Relaxed structures: Mg2SO

Shear strain was applied to Mg2SO between [010] and [100]. The strain is the decrease of the right angle between them, in hundredths of a radian. Indices refer to the conventional cell of the ordered crystal (Cmmm). Only the atoms relaxed in the strained cells.

Mg2SO (Cmmm), relaxed in r2SCAN (our DFT code):
{"group": "Cmmm", "cell": {"a": 8.186, "b": 9.438, "c": 3.591}, "sites": [["Mg", "4g", 0.2091, 0, 0], ["Mg", "4j", 0, 0.3527, 0.5], ["O", "4h", 0.1737, 0.5, 0.5], ["S", "4i", 0, 0.1902, 0]]}

Mg2SO (Cmmm), relaxed in PBEsol (our DFT code):
{"group": "Cmmm", "cell": {"a": 8.194, "b": 9.435, "c": 3.588}, "sites": [["Mg", "4g", 0.2097, 0, 0], ["Mg", "4j", 0, 0.3521, 0.5], ["O", "4h", 0.1737, 0.5, 0.5], ["S", "4i", 0, 0.1892, 0]]}

Mg2SO (Cmmm), relaxed in LDA (VASP):
{"group": "Cmmm", "cell": {"a": 8.088, "b": 9.361, "c": 3.55}, "sites": [["Mg", "4g", 0.2099, 0, 0], ["Mg", "4j", 0, 0.3524, 0.5], ["O", "4h", 0.1739, 0.5, 0.5], ["S", "4i", 0, 0.1891, 0]]}

Mg2SO (Cmmm), relaxed in r2SCAN+D3(BJ)-ATM (our DFT code):
{"group": "Cmmm", "cell": {"a": 8.137, "b": 9.408, "c": 3.582}, "sites": [["Mg", "4g", 0.209, 0, 0], ["Mg", "4j", 0, 0.3526, 0.5], ["O", "4h", 0.1742, 0.5, 0.5], ["S", "4i", 0, 0.1904, 0]]}

Mg2SO (Cmmm), relaxed in OFR2 (VASP):
{"group": "Cmmm", "cell": {"a": 8.138, "b": 9.392, "c": 3.573}, "sites": [["Mg", "4g", 0.2091, 0, 0], ["Mg", "4j", 0, 0.3524, 0.5], ["O", "4h", 0.1744, 0.5, 0.5], ["S", "4i", 0, 0.1896, 0]]}

Mg2SO (Cmmm), +1.8% shear strain between [010] and [100], relaxed in r2SCAN (our DFT code):
{"group": "P2/m", "cell": {"a": 6.191, "b": 3.591, "c": 6.302, "beta": 98.13}, "sites": [["Mg", "2m", 0.2111, 0, 0.2071], ["Mg", "2n", 0.3498, 0.5, 0.6445], ["O", "2n", 0.3261, 0.5, 0.3266], ["S", "2m", 0.1914, 0, 0.8109]]}

Mg2SO (Cmmm), +1.8% shear strain between [010] and [100], relaxed in PBEsol (our DFT code):
{"group": "P2/m", "cell": {"a": 6.192, "b": 3.588, "c": 6.304, "beta": 98.06}, "sites": [["Mg", "2m", 0.212, 0, 0.2075], ["Mg", "2n", 0.349, 0.5, 0.6448], ["O", "2n", 0.3262, 0.5, 0.3264], ["S", "2m", 0.1903, 0, 0.8119]]}

Mg2SO (Cmmm), +1.8% shear strain between [010] and [100], relaxed in r2SCAN+D3(BJ)-ATM (our DFT code):
{"group": "P2/m", "cell": {"a": 6.164, "b": 3.582, "c": 6.275, "beta": 98.29}, "sites": [["Mg", "2m", 0.2114, 0, 0.2067], ["Mg", "2n", 0.3494, 0.5, 0.6443], ["O", "2n", 0.3258, 0.5, 0.3258], ["S", "2m", 0.1914, 0, 0.8105]]}

Mg2SO (Cmmm), +1.8% shear strain between [010] and [100], relaxed in OFR2 (VASP):
{"group": "P2/m", "cell": {"a": 6.159, "b": 3.573, "c": 6.269, "beta": 98.18}, "sites": [["Mg", "2m", 0.2112, 0, 0.2066], ["Mg", "2n", 0.3491, 0.5, 0.6445], ["O", "2n", 0.3256, 0.5, 0.3256], ["S", "2m", 0.1906, 0, 0.8114]]}

Mg2SO (Cmmm), +3.6% shear strain between [010] and [100], relaxed in r2SCAN (our DFT code):
{"group": "P2/m", "cell": {"a": 6.135, "b": 3.591, "c": 6.358, "beta": 98.13}, "sites": [["Mg", "2m", 0.2133, 0, 0.2052], ["Mg", "2n", 0.3469, 0.5, 0.6417], ["O", "2n", 0.3259, 0.5, 0.3268], ["S", "2m", 0.1928, 0, 0.812]]}

Mg2SO (Cmmm), +3.6% shear strain between [010] and [100], relaxed in PBEsol (our DFT code):
{"group": "P2/m", "cell": {"a": 6.137, "b": 3.588, "c": 6.359, "beta": 98.06}, "sites": [["Mg", "2m", 0.2141, 0, 0.2057], ["Mg", "2n", 0.3461, 0.5, 0.642], ["O", "2n", 0.3259, 0.5, 0.3267], ["S", "2m", 0.1918, 0, 0.8131]]}

Mg2SO (Cmmm), +3.6% shear strain between [010] and [100], relaxed in r2SCAN+D3(BJ)-ATM (our DFT code):
{"group": "P2/m", "cell": {"a": 6.109, "b": 3.582, "c": 6.33, "beta": 98.29}, "sites": [["Mg", "2m", 0.2137, 0, 0.2047], ["Mg", "2n", 0.3463, 0.5, 0.6414], ["O", "2n", 0.3256, 0.5, 0.326], ["S", "2m", 0.1926, 0, 0.8115]]}

Mg2SO (Cmmm), +3.6% shear strain between [010] and [100], relaxed in OFR2 (VASP):
{"group": "P2/m", "cell": {"a": 6.103, "b": 3.573, "c": 6.325, "beta": 98.19}, "sites": [["Mg", "2m", 0.213, 0, 0.2051], ["Mg", "2n", 0.3465, 0.5, 0.6421], ["O", "2n", 0.325, 0.5, 0.3262], ["S", "2m", 0.1924, 0, 0.813]]}

Mg2SO (Cmmm), +5.4% shear strain between [010] and [100], relaxed in r2SCAN (our DFT code):
{"group": "P2/m", "cell": {"a": 6.08, "b": 3.591, "c": 6.414, "beta": 98.14}, "sites": [["Mg", "2m", 0.2155, 0, 0.2036], ["Mg", "2n", 0.344, 0.5, 0.6391], ["O", "2n", 0.3255, 0.5, 0.3271], ["S", "2m", 0.1942, 0, 0.8131]]}

Mg2SO (Cmmm), +5.4% shear strain between [010] and [100], relaxed in PBEsol (our DFT code):
{"group": "P2/m", "cell": {"a": 6.081, "b": 3.588, "c": 6.415, "beta": 98.07}, "sites": [["Mg", "2m", 0.2166, 0, 0.2037], ["Mg", "2n", 0.3429, 0.5, 0.6391], ["O", "2n", 0.3258, 0.5, 0.3268], ["S", "2m", 0.1931, 0, 0.8139]]}

Mg2SO (Cmmm), +5.4% shear strain between [010] and [100], relaxed in LDA (VASP):
{"group": "P2/m", "cell": {"a": 6.02, "b": 3.551, "c": 6.351, "beta": 98.35}, "sites": [["Mg", "2m", 0.2176, 0, 0.2032], ["Mg", "2n", 0.3424, 0.5, 0.6381], ["O", "2n", 0.3262, 0.5, 0.326], ["S", "2m", 0.1924, 0, 0.8133]]}

Mg2SO (Cmmm), +5.4% shear strain between [010] and [100], relaxed in r2SCAN+D3(BJ)-ATM (our DFT code):
{"group": "P2/m", "cell": {"a": 6.053, "b": 3.582, "c": 6.386, "beta": 98.3}, "sites": [["Mg", "2m", 0.2161, 0, 0.2029], ["Mg", "2n", 0.3433, 0.5, 0.6386], ["O", "2n", 0.3254, 0.5, 0.3262], ["S", "2m", 0.194, 0, 0.8125]]}

Mg2SO (Cmmm), +5.4% shear strain between [010] and [100], relaxed in OFR2 (VASP):
{"group": "P2/m", "cell": {"a": 6.048, "b": 3.573, "c": 6.38, "beta": 98.19}, "sites": [["Mg", "2m", 0.215, 0, 0.2035], ["Mg", "2n", 0.3435, 0.5, 0.6395], ["O", "2n", 0.3247, 0.5, 0.3266], ["S", "2m", 0.1941, 0, 0.8142]]}
